Relaxed structures: Mg2Ir5B2As

One point defect at a time was put into Mg2Ir5B2As: As-on-Mg antisite; Mg-on-Ir antisite (14-fold site). The perfect cell has 40 atoms. Its lattice was held, and the atoms relaxed.

A neutral As-on-Mg antisite in Mg2Ir5B2As (P4/mbm), 40-atom cell, relaxed in r2SCAN:
{"group": "Amm2", "cell": {"a": 5.92, "b": 13.294, "c": 13.294}, "sites": [["As", "2a", 0, 0, 0.6925], ["As", "4d", 0, 0.2488, 0.2486], ["As", "4e", 0.5, 0.2499, 0.2485], ["B", "2a", 0, 0, 0.1264], ["B", "2a", 0, 0, 0.8832], ["B", "2b", 0.5, 0, 0.1272], ["B", "2b", 0.5, 0, 0.8759], ["B", "4d", 0, 0.1258, 0.4971], ["B", "4e", 0.5, 0.1245, 0.4984], ["Ir", "4c", 0.2482, 0, 0.4974], ["Ir", "4c", 0.2519, 0, 0.0013], ["Ir", "8f", 0.2499, 0.1047, 0.8202], ["Ir", "8f", 0.2503, 0.1057, 0.1797], ["Ir", "8f", 0.2507, 0.1787, 0.604], ["Ir", "8f", 0.2515, 0.1804, 0.393], ["Mg", "2a", 0, 0, 0.3248], ["Mg", "2b", 0.5, 0, 0.326], ["Mg", "2b", 0.5, 0, 0.6715], ["Mg", "4d", 0, 0.175, 0.9999], ["Mg", "4e", 0.5, 0.1755, 0.0013]]}

A neutral As-on-Mg antisite in Mg2Ir5B2As (P4/mbm), 40-atom cell, relaxed in PBEsol:
{"group": "Amm2", "cell": {"a": 5.891, "b": 13.27, "c": 13.27}, "sites": [["As", "2a", 0, 0, 0.6829], ["As", "4d", 0, 0.2495, 0.249], ["As", "4e", 0.5, 0.2499, 0.249], ["B", "2a", 0, 0, 0.1259], ["B", "2a", 0, 0, 0.8813], ["B", "2b", 0.5, 0, 0.1267], ["B", "2b", 0.5, 0, 0.8762], ["B", "4d", 0, 0.1263, 0.4972], ["B", "4e", 0.5, 0.1245, 0.4987], ["Ir", "4c", 0.2478, 0, 0.4994], ["Ir", "4c", 0.2515, 0, 0.0011], ["Ir", "8f", 0.2498, 0.105, 0.8209], ["Ir", "8f", 0.2503, 0.106, 0.1793], ["Ir", "8f", 0.2505, 0.1782, 0.605], ["Ir", "8f", 0.2515, 0.1794, 0.393], ["Mg", "2a", 0, 0, 0.3248], ["Mg", "2b", 0.5, 0, 0.3257], ["Mg", "2b", 0.5, 0, 0.6737], ["Mg", "4d", 0, 0.1751, 0.0001], ["Mg", "4e", 0.5, 0.1754, 0.0006]]}

A neutral Mg-on-Ir antisite (14-fold site) in Mg2Ir5B2As (P4/mbm), 40-atom cell, relaxed in r2SCAN (doubtful: the result may have an error that comes from the set-up or the analysis):
40
Lattice="0 0 5.92 9.4 0 0 0 9.4 0" pbc="T T T"
B 5.879 1.171 0.003
As 4.72 4.726 0.01
B 8.239 5.879 0.012
Mg 1.656 6.323 0.001
Mg 6.342 7.764 0
B 3.518 8.222 0.006
Ir 4.681 0.003 1.48
Ir 7.376 0.696 1.48
Mg 0.581 1.975 1.48
Ir 5.364 2.668 1.48
Ir 2.651 3.894 1.48
Ir 9.398 4.627 1.48
Ir 6.742 5.389 1.48
Ir 4.04 6.724 1.48
Ir 8.714 7.38 1.48
Ir 1.999 8.674 1.48
As 4.72 4.726 2.95
B 8.239 5.879 2.948
B 5.879 1.171 2.957
Mg 3.104 1.637 2.986
Mg 7.668 3.106 2.979
B 1.227 3.59 3.025
Mg 1.656 6.323 2.959
Mg 6.342 7.764 2.96
B 3.518 8.222 2.954
As 9.396 9.38 2.986
Ir 7.367 0.719 4.44
Ir 0.708 2.02 4.44
Ir 5.364 2.684 4.44
Ir 2.717 4.031 4.44
Ir 9.387 4.701 4.44
Ir 6.729 5.399 4.44
Ir 4.024 6.725 4.44
Ir 8.717 7.397 4.44
Ir 2.038 8.702 4.44
Ir 4.707 9.396 4.44
Mg 3.104 1.637 5.894
Mg 7.668 3.106 5.902
B 1.227 3.59 5.855
As 9.396 9.38 5.894

A neutral Mg-on-Ir antisite (14-fold site) in Mg2Ir5B2As (P4/mbm), 40-atom cell, relaxed in PBEsol (doubtful: the result may have an error that comes from the set-up or the analysis):
40
Lattice="0 0 5.8906 9.3835 0 0 0 9.3835 0" pbc="T T T"
B 5.864 1.167 0.002
As 4.711 4.715 0.01
B 8.226 5.867 0.012
Mg 1.658 6.313 0.001
Mg 6.335 7.749 0
B 3.514 8.209 0.005
Ir 4.67 0.005 1.473
Ir 7.358 0.686 1.473
Mg 0.577 1.972 1.473
Ir 5.351 2.663 1.473
Ir 2.654 3.907 1.473
Ir 0.001 4.624 1.473
Ir 6.733 5.374 1.473
Ir 4.042 6.715 1.473
Ir 8.705 7.365 1.473
Ir 1.997 8.66 1.473
B 5.864 1.167 2.943
As 4.711 4.715 2.935
B 8.226 5.867 2.934
Mg 1.658 6.313 2.944
Mg 6.335 7.749 2.945
B 3.514 8.209 2.94
Mg 3.089 1.639 2.97
Mg 7.657 3.095 2.964
B 1.22 3.587 3.007
As 9.376 9.36 2.971
Ir 7.354 0.713 4.418
Ir 0.7 2.019 4.418
Ir 5.351 2.678 4.418
Ir 2.711 4.03 4.418
Ir 9.371 4.692 4.418
Ir 6.719 5.385 4.418
Ir 4.024 6.716 4.418
Ir 8.707 7.377 4.418
Ir 2.033 8.692 4.418
Ir 4.697 9.381 4.418
B 1.22 3.587 5.829
Mg 3.089 1.639 5.865
Mg 7.657 3.095 5.872
As 9.376 9.36 5.865
